Computed properties of InAl2Bi3 (P3m1)

This crystal was derived from InAl2Sb3 (P3m1; itself made from AlSb by substitution) by replacing Sb by Bi.

VASP relaxed the cell in PBEsol, with PBE PAW potentials (Al, In_d, Bi_d), a 450 eV cutoff, Gaussian smearing of 0.02 eV. A copy was also relaxed with the machine-learned potential PET-OMat-S.

Computing times, on virtual CPUs of a shared server
Method | k-points | One run
PBEsol (VASP) | 6×6×2 | not given
r2SCAN (GPAW) | 6×6×2 | 2.2 min on 2 CPUs
HSE06 (PySCF) | 4×4×1 | not given
PET-OMat-S | n/a | under 1 s on 1 CPU
One run is the wall time to compute the 6-atom cell from scratch, at fixed geometry with those k-points, plus any analysis of its bands, orbitals and charges, which differs between methods.

Property | Method and value
Formation energy (eV/atom) | PBEsol gives 0.104, PET-OMat-S gives 0.093
Volume per atom (Å³) | PBEsol gives 33.95, PET-OMat-S gives 35.76
Bulk modulus (GPa) | PBEsol gives 40, PET-OMat-S gives 35
Highest TO phonon at Γ (cm⁻¹) | PBEsol gives 284, PET-OMat-S gives 272

It has no band gap in PBEsol. Local-orbital BLYP+D3 in the program SIESTA disagrees on the formation energy, giving −0.149 eV/atom.

At 0 K, PBEsol finds no imaginary vibration at the zone centre. In PBEsol it is unstable against its elements.

Trigonal, P3m1 (No. 156), with a = 4.583 Å, c = 11.198 Å
Al 1a (0, 0, 0.0040), 1b (1/3, 2/3, 0.3274)
In 1c (2/3, 1/3, 0.6687)
Bi 1c (2/3, 1/3, 0.9277), 1b (1/3, 2/3, 0.5720), 1a (0, 0, 0.2501)